Tetragonal Pd8Al from first principles

The starting structure is a calculated one from the Alexandria database (agm002250267).

Our DFT code relaxed the cell in r2SCAN, with our DFT code's soft PAW datasets, plane waves to 500 eV, Gaussian smearing of 0.1 eV. That geometry also served for the hybrid HSE06 (our DFT code). A copy was also relaxed with PBEsol (our DFT code) and the machine-learned potential MACE-MPA-0.

Computing times, on virtual CPUs of a shared AMD EPYC server
Method | k-points | One run
r2SCAN (our DFT code) | 9×9×9 | 76 s on 1 CPU
r2SCAN (VASP) | 9×9×9 | not given
PBEsol (our DFT code) | 9×9×9 | 42 s on 1 CPU
r2SCAN+D3(BJ)-ATM+SOC (our DFT code) | 9×9×9 | 2.3 min on 2 CPUs
HSE06 (our DFT code) | 9×9×9 | 70 s on 16 CPUs
MACE-MPA-0 | n/a | under 1 s on 1 CPU
One run is the wall time to compute the 9-atom cell from scratch, at fixed geometry with those k-points, plus any analysis of its bands, orbitals and charges, which differs between methods.

HSE06 tends to make a metal's bands too wide and its moments too large, so a GGA is often nearer to measurement. The density of states is a broadened average over interpolated bands, and can be 20% or more from the value at the Fermi level itself.

data_Pd8Al
_symmetry_space_group_name_H-M 'I4/mmm'
_symmetry_Int_Tables_number 139
_cell_length_a 8.27
_cell_length_b 8.27
_cell_length_c 3.87
_cell_angle_alpha 90
_cell_angle_beta 90
_cell_angle_gamma 90
loop_
_atom_site_label
_atom_site_fract_x
_atom_site_fract_y
_atom_site_fract_z
Al1 0 0 0
Pd1 0.3366 0.3366 0
Pd2 0 0.3298 0

At 0 K, PBEsol finds no imaginary vibration at the zone centre.

Property | r2SCAN | HSE06 | PBEsol | MACE-MPA-0
Formation energy (eV/atom) | −0.315 | n/a | −0.314 | −0.302
Volume per atom (Å³) | 14.70 | n/a | 14.39 | 15.20
Bulk modulus (GPa) | n/a | n/a | 200 | 152
Density of states at E_F (states/eV per atom) | 1.03 | 0.78 | 1.07 | n/a
Shear modulus (GPa) | n/a | n/a | 57 | 46
Debye temperature from elasticity (K) | n/a | n/a | 310 | 280
Highest phonon at Γ (cm⁻¹) | n/a | n/a | 236 | 204

It has no band gap in r2SCAN, and the states at the Fermi level are mainly Pd d. It has none in HSE06 either.